Computed properties of CdZn2STe2 (Cm)

The starting structure is that of ZnTe (F-43m), with 1/3 of the Te replaced by S and 1/3 of the Zn replaced by Cd in one ordered arrangement.

r2SCAN: meta-GGA DFT, gave the structure
HSE06: hybrid DFT, at the r2SCAN geometry
PBEsol: plane-wave DFT, relaxed for itself

Computing times, on virtual CPUs of a shared Intel Xeon (Granite Rapids) server
Method | k-points | One run
r2SCAN | 10×10×7 | 3.2 min on 4 CPUs
PBEsol | 10×10×7 | 4.2 min on 2 CPUs
r2SCAN+rVV10 | 10×10×7 | 5.2 min on 1 CPU
HSE06 | 5×5×4 | 1.8 min on 8 CPUs
One run is the wall time to compute the 6-atom cell from scratch, at fixed geometry with those k-points, plus any analysis of its bands, orbitals and charges, which differs between methods.

Spin-orbit coupling is left out of the properties listed below, though the crystal holds Te. The formation energy's elemental references include the S8 molecule.

Property | Method and value
Band gap (eV) | r2SCAN gives 1.19, HSE06 gives 1.63, PBEsol gives 0.68
Formation energy (eV/atom) | r2SCAN gives −0.644, PBEsol gives −0.478
Volume per atom (Å³) | r2SCAN gives 27.20, PBEsol gives 26.51
Bulk modulus (GPa) | PBEsol gives 53
Harmonic-mean electron mass (m_e) | r2SCAN gives 0.126
Shear modulus (GPa) | PBEsol gives 22

In r2SCAN the gap is direct; the valence edge is mainly Te p.

At 0 K, r2SCAN finds no imaginary vibration at the zone centre.

data_CdZn2STe2
_symmetry_space_group_name_H-M 'Cm'
_symmetry_Int_Tables_number 8
_cell_length_a 14.12
_cell_length_b 4.231
_cell_length_c 6.002
_cell_angle_alpha 90
_cell_angle_beta 114.45
_cell_angle_gamma 90
loop_
_atom_site_label
_atom_site_fract_x
_atom_site_fract_y
_atom_site_fract_z
S1 0.1576 0 0.3914
Zn1 0.0163 0 0.4973
Zn2 0.6632 0 0.1967
Cd1 0.319 0 0.7971
Te1 0.511 0 0.7529
Te2 0.8328 0 0.1146

Cd has 1 S at 2.56 and 3 Te at 2.80 to 2.83 Å.